Relaxed structures: Sc2Zn2Sn

One point defect at a time was put into Sc2Zn2Sn: Sc vacancy; Sc-on-Zn antisite; Sn vacancy. The perfect cell has 30 atoms. Its lattice was held, and the atoms relaxed.

Sc2Zn2Sn (P4/mbm), relaxed in PBEsol:
{"group": "P4/mbm", "cell": {"a": 6.778, "c": 4.132}, "sites": [["Sc", "4g", 0.1686, 0.6686, 0], ["Sn", "2b", 0, 0, 0.5], ["Zn", "4h", 0.1252, 0.3748, 0.5]]}

A neutral Sc vacancy in Sc2Zn2Sn (P4/mbm), 30-atom cell, relaxed in r2SCAN:
{"group": "Amm2", "cell": {"a": 12.637, "b": 9.619, "c": 9.619}, "sites": [["Sc", "2a", 0, 0, 0.3286], ["Sc", "4c", 0.3321, 0, 0.3313], ["Sc", "4c", 0.3334, 0, 0.669], ["Sc", "4d", 0, 0.1718, 0.0063], ["Sc", "8f", 0.3322, 0.1677, 0.9974], ["Sn", "4e", 0.5, 0.2496, 0.249], ["Sn", "8f", 0.1642, 0.2471, 0.2516], ["Zn", "2b", 0.5, 0, 0.1239], ["Zn", "2b", 0.5, 0, 0.8742], ["Zn", "4c", 0.1612, 0, 0.8696], ["Zn", "4c", 0.1657, 0, 0.1216], ["Zn", "4e", 0.5, 0.1252, 0.4995], ["Zn", "8f", 0.1666, 0.1236, 0.504]]}

A neutral Sc vacancy in Sc2Zn2Sn (P4/mbm), 30-atom cell, relaxed in PBEsol:
{"group": "Amm2", "cell": {"a": 12.397, "b": 9.586, "c": 9.586}, "sites": [["Sc", "2a", 0, 0, 0.3272], ["Sc", "4c", 0.3324, 0, 0.3313], ["Sc", "4c", 0.3327, 0, 0.6699], ["Sc", "4d", 0, 0.1725, 0.0078], ["Sc", "8f", 0.3314, 0.1682, 0.9968], ["Sn", "4e", 0.5, 0.2492, 0.2492], ["Sn", "8f", 0.165, 0.2462, 0.2521], ["Zn", "2b", 0.5, 0, 0.1238], ["Zn", "2b", 0.5, 0, 0.8739], ["Zn", "4c", 0.1547, 0, 0.8665], ["Zn", "4c", 0.1664, 0, 0.1208], ["Zn", "4e", 0.5, 0.1256, 0.5002], ["Zn", "8f", 0.1658, 0.1235, 0.5048]]}

A neutral Sc-on-Zn antisite in Sc2Zn2Sn (P4/mbm), 30-atom cell, relaxed in r2SCAN:
{"group": "Amm2", "cell": {"a": 12.637, "b": 9.619, "c": 9.619}, "sites": [["Sc", "2a", 0, 0, 0.8457], ["Sc", "2b", 0.5, 0, 0.329], ["Sc", "2b", 0.5, 0, 0.6672], ["Sc", "4c", 0.1689, 0, 0.3344], ["Sc", "4c", 0.1817, 0, 0.6595], ["Sc", "4e", 0.5, 0.1673, 0.9982], ["Sc", "8f", 0.1717, 0.1705, 0.0035], ["Sn", "4d", 0, 0.2268, 0.2609], ["Sn", "8f", 0.3365, 0.2496, 0.2477], ["Zn", "2a", 0, 0, 0.1166], ["Zn", "4c", 0.3345, 0, 0.1254], ["Zn", "4c", 0.3347, 0, 0.8756], ["Zn", "4d", 0, 0.1238, 0.5215], ["Zn", "8f", 0.3379, 0.1256, 0.4964]]}

A neutral Sc-on-Zn antisite in Sc2Zn2Sn (P4/mbm), 30-atom cell, relaxed in PBEsol:
{"group": "Amm2", "cell": {"a": 12.397, "b": 9.586, "c": 9.586}, "sites": [["Sc", "2a", 0, 0, 0.8538], ["Sc", "2b", 0.5, 0, 0.3292], ["Sc", "2b", 0.5, 0, 0.6684], ["Sc", "4c", 0.1687, 0, 0.3334], ["Sc", "4c", 0.178, 0, 0.6596], ["Sc", "4e", 0.5, 0.1674, 0.9979], ["Sc", "8f", 0.1712, 0.1717, 0.0039], ["Sn", "4d", 0, 0.2315, 0.2575], ["Sn", "8f", 0.3361, 0.2494, 0.2482], ["Zn", "2a", 0, 0, 0.1212], ["Zn", "4c", 0.332, 0, 0.875], ["Zn", "4c", 0.3351, 0, 0.1254], ["Zn", "4d", 0, 0.1243, 0.5158], ["Zn", "8f", 0.3377, 0.1255, 0.4974]]}

A neutral Sn vacancy in Sc2Zn2Sn (P4/mbm), 30-atom cell, relaxed in r2SCAN:
{"group": "P4/m", "cell": {"a": 6.802, "c": 12.637}, "sites": [["Sc", "4k", 0.1671, 0.6684, 0.5], ["Sc", "8l", 0.1736, 0.6608, 0.1656], ["Sn", "1c", 0.5, 0.5, 0], ["Sn", "2g", 0, 0, 0.3238], ["Sn", "2h", 0.5, 0.5, 0.3341], ["Zn", "4j", 0.1136, 0.3546, 0], ["Zn", "8l", 0.1244, 0.3745, 0.3338]]}

A neutral Sn vacancy in Sc2Zn2Sn (P4/mbm), 30-atom cell, relaxed in PBEsol:
{"group": "P4/m", "cell": {"a": 6.778, "c": 12.397}, "sites": [["Sc", "4k", 0.1672, 0.6694, 0.5], ["Sc", "8l", 0.1742, 0.6613, 0.1659], ["Sn", "1c", 0.5, 0.5, 0], ["Sn", "2g", 0, 0, 0.3235], ["Sn", "2h", 0.5, 0.5, 0.335], ["Zn", "4j", 0.1129, 0.3533, 0], ["Zn", "8l", 0.1248, 0.3744, 0.3337]]}
